Relaxed structures: RuAl

A uniaxial stress strained RuAl along [111]. Positive strain is tensile. The atoms and the rest of the lattice relaxed, so that the only stress is the imposed one.

RuAl (Pm-3m), -1% uniaxial strain along [111], relaxed in PBE (VASP):
{"group": "R-3m", "cell": {"a": 4.257, "c": 5.149}, "sites": [["Al", "3a", 0, 0, 0], ["Ru", "3b", 0, 0, 0.5]]}

RuAl (Pm-3m), +1% uniaxial strain along [111], relaxed in PBE (VASP):
{"group": "R-3m", "cell": {"a": 4.236, "c": 5.253}, "sites": [["Al", "3a", 0, 0, 0], ["Ru", "3b", 0, 0, 0.5]]}

RuAl (Pm-3m), +2% uniaxial strain along [111], relaxed in PBE (VASP):
{"group": "R-3m", "cell": {"a": 4.226, "c": 5.305}, "sites": [["Al", "3a", 0, 0, 0], ["Ru", "3b", 0, 0, 0.5]]}

RuAl (Pm-3m), +2% uniaxial strain along [111], relaxed in PBEsol (GPAW):
{"group": "R-3m", "cell": {"a": 4.195, "c": 5.266}, "sites": [["Al", "3a", 0, 0, 0], ["Ru", "3b", 0, 0, 0.5]]}

RuAl (Pm-3m), +2% uniaxial strain along [111], relaxed in r2SCAN (VASP):
{"group": "R-3m", "cell": {"a": 4.196, "c": 5.268}, "sites": [["Al", "3a", 0, 0, 0], ["Ru", "3b", 0, 0, 0.5]]}

RuAl (Pm-3m), +2% uniaxial strain along [111], other dimensions held, relaxed in PBE (VASP):
{"group": "R-3m", "cell": {"a": 4.247, "c": 5.305}, "sites": [["Al", "3a", 0, 0, 0], ["Ru", "3b", 0, 0, 0.5]]}
